Computed properties of Mn2S2TeSe (Pm)

This crystal was derived from CrSSe (P2/m; itself made from CrS2 by substitution) by replacing Cr by Mn, then making a 1 + 1 superlattice of Se and Te (100) planes ({0001} on the underlying hexagonal axes).

How was it computed?
rev-vdW-DF2: plane-wave DFT (VASP), gave the structure
HSE06: hybrid DFT (VASP), at the rev-vdW-DF2 geometry
r2SCAN: meta-GGA DFT (GPAW), at the rev-vdW-DF2 geometry

Computing times, on virtual CPUs of a shared server
Method | k-points | One run
rev-vdW-DF2 (VASP) | 10×6×6 | not given
r2SCAN (GPAW) | 10×6×6 | 4.3 min on 8 CPUs
HSE06 (VASP) | 6×3×3 | not given
One run is the wall time to compute the 6-atom cell from scratch, at fixed geometry with those k-points, plus any analysis of its bands, orbitals and charges, which differs between methods.

The density of states is a broadened average over interpolated bands, and can be 20% or more from the value at the Fermi level itself. The formation energy's elemental references include antiferromagnetic fcc Mn and the S8 molecule. The spins were started parallel, and another order may lie lower.

What does the calculation predict?
Method | Formation energy (eV/atom) | Spin moment per atom (μB) | Volume per atom (Å³) | Density of states within 0.4 eV of E_F (states/eV per atom)
rev-vdW-DF2 | −0.509 | 0.88 | 19.88 | 0.54
HSE06 | n/a | 1.06 | n/a | n/a
r2SCAN | n/a | 1.02 | n/a | 0.31

It has no band gap in rev-vdW-DF2, and the states at the Fermi level are mainly Mn d.

Where are the atoms?
data_Mn2S2TeSe
_symmetry_space_group_name_H-M 'Pm'
_symmetry_Int_Tables_number 6
_cell_length_a 5.962
_cell_length_b 3.353
_cell_length_c 5.97
_cell_angle_alpha 90
_cell_angle_beta 92.34
_cell_angle_gamma 90
loop_
_atom_site_label
_atom_site_fract_x
_atom_site_fract_y
_atom_site_fract_z
S1 0.2059 0 0.6801
S2 0.7924 0 0.32
Mn1 0.9866 0 0.9907
Mn2 0.9932 0.5 0.5064
Te1 0.2862 0.5 0.1825
Se1 0.7358 0.5 0.8204